Sn3GeS4 (R3m)

This crystal was derived from GeTe (R3m) by replacing 75% of the Ge by Sn in an ordered pattern, then replacing Te by S.

VASP relaxed the cell in PBEsol, with PBE PAW potentials (S, Ge_d, Sn_d), a 500 eV cutoff, Gaussian smearing of 0.02 eV.

Computing times, on virtual CPUs of a shared Intel Xeon server
Method | k-points | One run
PBEsol (VASP) | 5×5×5 | not given
r2SCAN (GPAW) | 5×5×5 | 3.8 min on 4 CPUs
One run is the wall time to compute the 8-atom cell from scratch, at fixed geometry with those k-points, plus any analysis of its bands, orbitals and charges, which differs between methods.

A machine-learned potential finds that this structure, once disturbed, distorts and gains at least 22 meV per atom. The formation energy's elemental references include the S8 molecule.

Formation energy (eV/atom): PBEsol gives −0.405
Volume per atom (Å³): PBEsol gives 23.26
Bulk modulus (GPa): PBEsol gives 47
Shear modulus (GPa): PBEsol gives 18
Debye temperature from elasticity (K): PBEsol gives 225
Highest TO phonon at Γ (cm⁻¹): PBEsol gives 214

It has no band gap in PBEsol.

The polar vibrations of monochalcogenides of Ge, Sn or Pb are sensitive to the pseudopotential, the basis and, with a narrow gap or none, the k-mesh. Under one functional, two programs can differ on them by tens of cm⁻¹, and even on whether the cell is stable, so a difference between methods needn't come from the functional. At 0 K, PBEsol finds no imaginary vibration at the zone centre.

The crystal is trigonal (R3m). Its primitive cell in JSON:
{"lattice_angstrom": [[-4.0629, -2.3457, 3.2546], [-4.0629, 2.3457, -3.2546], [0.0, -4.6914, -3.2546]], "species": ["Sn", "Sn", "Sn", "Ge", "S", "S", "S", "S"], "fractional": [[0.9902, 0.0054, 0.0098], [0.9902, 0.5098, 0.5054], [0.4946, 0.5098, 0.0098], [0.5156, 0.9844, 0.4844], [0.4951, 0.5514, 0.5049], [0.4951, 0.0049, 0.0514], [0.9865, 0.5135, 0.0135], [0.9486, 0.0049, 0.5049]]}

Sn has 6 S at 2.81 to 2.90 Å; Ge has 3 S at 2.48 Å.